Relaxed structures: MnTe

In MnTe, every Mn atom was replaced by Co, Ni or Cd. Each began in the structure of MnTe, and the atoms and the lattice relaxed within its symmetry.

MnTe (P63/mmc), spin-polarized, relaxed in PBE (GPAW):
{"group": "P6_3/mmc", "cell": {"a": 4.093, "c": 6.414}, "sites": [["Mn", "2a", 0, 0, 0], ["Te", "2c", "1/3", "2/3", 0.25]]}

NiTe (P63/mmc), relaxed in PBE (GPAW):
{"group": "P6_3/mmc", "cell": {"a": 4.019, "c": 5.278}, "sites": [["Ni", "2a", 0, 0, 0], ["Te", "2c", "1/3", "2/3", 0.25]]}

CdTe (P63/mmc), unstable to distortion according to a learned potential, relaxed in PBE (GPAW):
{"group": "P6_3/mmc", "cell": {"a": 4.326, "c": 7.127}, "sites": [["Cd", "2a", 0, 0, 0], ["Te", "2c", "1/3", "2/3", 0.25]]}
